Relaxed structures: LuSi2NbO8

In LuSi2NbO8, one Si atom in 8 (site 2 of 2) was replaced by Al, Ge or Sb. All runs used one cell of 48 atoms, in which the atoms and the lattice relaxed.

LuSi2NbO8 (I-4), relaxed in r2SCAN+D3(BJ):
{"group": "I-4", "cell": {"a": 4.703, "c": 10.532}, "sites": [["Lu", "2d", 0, 0.5, 0.75], ["Nb", "2b", 0, 0, 0.5], ["O", "8g", 0.1472, 0.7567, 0.333], ["O", "8g", 0.17, 0.2644, 0.93], ["Si", "2a", 0, 0, 0], ["Si", "2c", 0, 0.5, 0.25]]}

Al substituting for Si (site 2 of 2) in LuSi2NbO8 (I-4), 1 in 8, spin-polarized, relaxed in r2SCAN:
{"group": "I-4", "cell": {"a": 6.7, "c": 21.05}, "sites": [["Al", "2d", 0, 0.5, 0.75], ["Lu", "4e", 0, 0, 0.2492], ["Lu", "4f", 0, 0.5, 0.0006], ["Nb", "8g", 0.2446, 0.7528, 0.8746], ["O", "8g", 0.0312, 0.2958, 0.4099], ["O", "8g", 0.0343, 0.7946, 0.6612], ["O", "8g", 0.036, 0.2972, 0.9111], ["O", "8g", 0.037, 0.7944, 0.1596], ["O", "8g", 0.0538, 0.2021, 0.5415], ["O", "8g", 0.0542, 0.7016, 0.2912], ["O", "8g", 0.0558, 0.2007, 0.0416], ["O", "8g", 0.0665, 0.7142, 0.7948], ["Si", "2a", 0, 0, 0], ["Si", "2b", 0, 0, 0.5], ["Si", "2c", 0, 0.5, 0.25], ["Si", "8g", 0.2475, 0.7525, 0.6244]]}

Al substituting for Si (site 2 of 2) in LuSi2NbO8 (I-4), 1 in 8, spin-polarized, relaxed in PBEsol:
{"group": "I-4", "cell": {"a": 6.696, "c": 20.943}, "sites": [["Al", "2d", 0, 0.5, 0.75], ["Lu", "4e", 0, 0, 0.2491], ["Lu", "4f", 0, 0.5, 0.0006], ["Nb", "8g", 0.2448, 0.7529, 0.8746], ["O", "8g", 0.0301, 0.2952, 0.4104], ["O", "8g", 0.0328, 0.7941, 0.6616], ["O", "8g", 0.0348, 0.2966, 0.9117], ["O", "8g", 0.0361, 0.7938, 0.16], ["O", "8g", 0.0529, 0.2034, 0.542], ["O", "8g", 0.0533, 0.7029, 0.2917], ["O", "8g", 0.0553, 0.2021, 0.042], ["O", "8g", 0.0655, 0.7153, 0.7953], ["Si", "2a", 0, 0, 0], ["Si", "2b", 0, 0, 0.5], ["Si", "2c", 0, 0.5, 0.25], ["Si", "8g", 0.2471, 0.7524, 0.6244]]}

Al substituting for Si (site 2 of 2) in LuSi2NbO8 (I-4), 1 in 8, spin-polarized, relaxed in r2SCAN+D3(BJ):
{"group": "I-4", "cell": {"a": 6.685, "c": 20.967}, "sites": [["Al", "2d", 0, 0.5, 0.75], ["Lu", "4e", 0, 0, 0.2492], ["Lu", "4f", 0, 0.5, 0.0006], ["Nb", "8g", 0.2449, 0.7528, 0.8746], ["O", "8g", 0.0315, 0.2957, 0.4102], ["O", "8g", 0.0343, 0.7946, 0.6613], ["O", "8g", 0.036, 0.2972, 0.9113], ["O", "8g", 0.0372, 0.7944, 0.1598], ["O", "8g", 0.0538, 0.2022, 0.5416], ["O", "8g", 0.054, 0.7017, 0.2913], ["O", "8g", 0.0558, 0.2008, 0.0417], ["O", "8g", 0.0663, 0.7142, 0.7949], ["Si", "2a", 0, 0, 0], ["Si", "2b", 0, 0, 0.5], ["Si", "2c", 0, 0.5, 0.25], ["Si", "8g", 0.2474, 0.7524, 0.6244]]}

Ge substituting for Si (site 2 of 2) in LuSi2NbO8 (I-4), 1 in 8, relaxed in r2SCAN:
{"group": "I-4", "cell": {"a": 6.69, "c": 21.155}, "sites": [["Ge", "2d", 0, 0.5, 0.75], ["Lu", "4e", 0, 0, 0.2507], ["Lu", "4f", 0, 0.5, 0.5002], ["Nb", "8g", 0.247, 0.2502, 0.1244], ["O", "8g", 0.033, 0.793, 0.6603], ["O", "8g", 0.0331, 0.2967, 0.9105], ["O", "8g", 0.0331, 0.296, 0.4101], ["O", "8g", 0.0336, 0.7957, 0.1591], ["O", "8g", 0.0527, 0.7015, 0.2916], ["O", "8g", 0.0547, 0.2016, 0.5414], ["O", "8g", 0.0552, 0.2019, 0.0411], ["O", "8g", 0.0607, 0.7143, 0.7937], ["Si", "2a", 0, 0, 0], ["Si", "2b", 0, 0, 0.5], ["Si", "2c", 0, 0.5, 0.25], ["Si", "8g", 0.249, 0.7498, 0.6245]]}

Ge substituting for Si (site 2 of 2) in LuSi2NbO8 (I-4), 1 in 8, relaxed in PBEsol:
{"group": "I-4", "cell": {"a": 6.687, "c": 21.046}, "sites": [["Ge", "2d", 0, 0.5, 0.75], ["Lu", "4e", 0, 0, 0.2507], ["Lu", "4f", 0, 0.5, 0.5002], ["Nb", "8g", 0.2472, 0.2504, 0.1243], ["O", "8g", 0.0317, 0.7924, 0.6607], ["O", "8g", 0.0318, 0.2962, 0.9111], ["O", "8g", 0.0321, 0.2955, 0.4106], ["O", "8g", 0.0325, 0.7952, 0.1595], ["O", "8g", 0.052, 0.7029, 0.2921], ["O", "8g", 0.0539, 0.2029, 0.5418], ["O", "8g", 0.0545, 0.2033, 0.0416], ["O", "8g", 0.0598, 0.7157, 0.7942], ["Si", "2a", 0, 0, 0], ["Si", "2b", 0, 0, 0.5], ["Si", "2c", 0, 0.5, 0.25], ["Si", "8g", 0.2489, 0.7496, 0.6245]]}

Ge substituting for Si (site 2 of 2) in LuSi2NbO8 (I-4), 1 in 8, relaxed in r2SCAN+D3(BJ):
{"group": "I-4", "cell": {"a": 6.677, "c": 21.067}, "sites": [["Ge", "2d", 0, 0.5, 0.75], ["Lu", "4e", 0, 0, 0.2507], ["Lu", "4f", 0, 0.5, 0.5002], ["Nb", "8g", 0.2471, 0.2503, 0.1244], ["O", "8g", 0.0332, 0.793, 0.6605], ["O", "8g", 0.0332, 0.2967, 0.9108], ["O", "8g", 0.0334, 0.296, 0.4103], ["O", "8g", 0.0338, 0.7957, 0.1593], ["O", "8g", 0.0527, 0.7016, 0.2917], ["O", "8g", 0.0547, 0.2016, 0.5415], ["O", "8g", 0.0552, 0.2019, 0.0413], ["O", "8g", 0.0607, 0.7143, 0.7938], ["Si", "2a", 0, 0, 0], ["Si", "2b", 0, 0, 0.5], ["Si", "2c", 0, 0.5, 0.25], ["Si", "8g", 0.249, 0.7497, 0.6245]]}

Sb substituting for Si (site 2 of 2) in LuSi2NbO8 (I-4), 1 in 8, spin-polarized, relaxed in r2SCAN:
{"group": "I-4", "cell": {"a": 6.759, "c": 21.023}, "sites": [["Lu", "4e", 0, 0, 0.2519], ["Lu", "4f", 0, 0.5, 0.5012], ["Nb", "8g", 0.2411, 0.2535, 0.1227], ["O", "8g", 0.0341, 0.2963, 0.9118], ["O", "8g", 0.0377, 0.2946, 0.4114], ["O", "8g", 0.0381, 0.7952, 0.1593], ["O", "8g", 0.0383, 0.7824, 0.6634], ["O", "8g", 0.0543, 0.7006, 0.2919], ["O", "8g", 0.0555, 0.1999, 0.5419], ["O", "8g", 0.0564, 0.2017, 0.0408], ["O", "8g", 0.069, 0.7283, 0.7956], ["Sb", "2d", 0, 0.5, 0.75], ["Si", "2a", 0, 0, 0], ["Si", "2b", 0, 0, 0.5], ["Si", "2c", 0, 0.5, 0.25], ["Si", "8g", 0.2479, 0.2511, 0.8763]]}

Sb substituting for Si (site 2 of 2) in LuSi2NbO8 (I-4), 1 in 8, spin-polarized, relaxed in PBEsol (doubtful):
{"group": "I-4", "cell": {"a": 6.756, "c": 20.957}, "sites": [["Lu", "4e", 0, 0, 0.2516], ["Lu", "4f", 0, 0.5, 0.5009], ["Nb", "8g", 0.24, 0.2514, 0.123], ["O", "8g", 0.0331, 0.2956, 0.9125], ["O", "8g", 0.0341, 0.2933, 0.4117], ["O", "8g", 0.0347, 0.7832, 0.6631], ["O", "8g", 0.0384, 0.7925, 0.159], ["O", "8g", 0.0523, 0.7022, 0.2922], ["O", "8g", 0.0525, 0.2021, 0.5423], ["O", "8g", 0.0559, 0.2029, 0.0411], ["O", "8g", 0.0709, 0.734, 0.7976], ["Sb", "2d", 0, 0.5, 0.75], ["Si", "2a", 0, 0, 0], ["Si", "2b", 0, 0, 0.5], ["Si", "2c", 0, 0.5, 0.25], ["Si", "8g", 0.2465, 0.7495, 0.6232]]}

Sb substituting for Si (site 2 of 2) in LuSi2NbO8 (I-4), 1 in 8, spin-polarized, relaxed in r2SCAN+D3(BJ):
{"group": "I-4", "cell": {"a": 6.744, "c": 20.944}, "sites": [["Lu", "4e", 0, 0, 0.2519], ["Lu", "4f", 0, 0.5, 0.5012], ["Nb", "8g", 0.2411, 0.2538, 0.1227], ["O", "8g", 0.0339, 0.2962, 0.912], ["O", "8g", 0.0381, 0.2945, 0.4117], ["O", "8g", 0.0381, 0.7952, 0.1596], ["O", "8g", 0.0384, 0.782, 0.6636], ["O", "8g", 0.0542, 0.7006, 0.292], ["O", "8g", 0.0555, 0.1999, 0.542], ["O", "8g", 0.0562, 0.2019, 0.0408], ["O", "8g", 0.0688, 0.7282, 0.7956], ["Sb", "2d", 0, 0.5, 0.75], ["Si", "2a", 0, 0, 0], ["Si", "2b", 0, 0, 0.5], ["Si", "2c", 0, 0.5, 0.25], ["Si", "8g", 0.2476, 0.2511, 0.8763]]}
